Crystal record: Sc2Rh6B (Fm-3m)

Sc2Rh6B was modelled from Ti2Rh6B (Fm-3m) by replacing Ti by Sc.

We optimised the atoms and lattice with plane-wave r2SCAN, keeping the symmetry. For comparison we relaxed it with the hybrid HSE06 and PBEsol.

Computing times, on virtual CPUs of a shared AMD EPYC server
Method | k-points | One run
r2SCAN | 7×7×7 | 21 s on 1 CPU
PBEsol | 7×7×7 | 12 s on 1 CPU
r2SCAN+D3(BJ) | 7×7×7 | 20 s on 1 CPU
HISS | 7×7×7 | 34 s on 8 CPUs
HSE06 | 7×7×7 | 31 s on 8 CPUs
PBEsol+DMFT (w2dynamics) | 12×12×12 | not given
One run is the wall time to compute the 9-atom cell from scratch, at fixed geometry with those k-points, plus any analysis of its bands, orbitals and charges, which differs between methods. DMFT's k-points and times are for primitive cells, which can have fewer atoms, and one run covers its bands and all the iterations of its loop.

The resistivity is only the part that phonons cause in a perfect, ordered crystal, by the Boltzmann equation with harmonic phonons and no thermal expansion. In tests, half of 74 compounds measured 1.1 to 2 times r2SCAN's value, or 1.2 to 2.1 times PBEsol's, in part from their defects. A quarter measured more, carbides often several times as much, and a few about a third less than was computed. HSE06 tends to make a metal's bands too wide and its moments too large, so a GGA is often nearer to measurement.

data_Sc2Rh6B
_symmetry_space_group_name_H-M 'Fm-3m'
_symmetry_Int_Tables_number 225
_cell_length_a 7.965
_cell_length_b 7.965
_cell_length_c 7.965
_cell_angle_alpha 90
_cell_angle_beta 90
_cell_angle_gamma 90
loop_
_atom_site_label
_atom_site_fract_x
_atom_site_fract_y
_atom_site_fract_z
B1 0 0 0
Sc1 0.25 0.25 0.25
Rh1 0 0 0.2584

At 0 K, r2SCAN finds no imaginary vibration in a supercell of 72 atoms.

Property | Method and value
Formation energy (eV/atom) | r2SCAN gives −0.821, HSE06 gives −0.961, PBEsol gives −0.768
Volume per atom (Å³) | r2SCAN gives 14.03, HSE06 gives 13.88, PBEsol gives 13.79
Resistivity from phonons at 300 K (mean over directions), in μΩ cm | r2SCAN gives 11.8, PBEsol gives 10.7
Bulk modulus (GPa) | HSE06 gives 219, PBEsol gives 221

It has no band gap in r2SCAN, and the states at the Fermi level are mainly Rh d. It has none in HISS or HSE06 either. Dynamical mean-field theory (PBEsol+DMFT in w2dynamics; U = 4.5 eV and J = 0.67 eV on Rh d) describes the paramagnet at 600 K. Such results depend on U and J. The paramagnet is a Fermi liquid. It has a mass enhancement of 1.1 and no large unscreened d moment.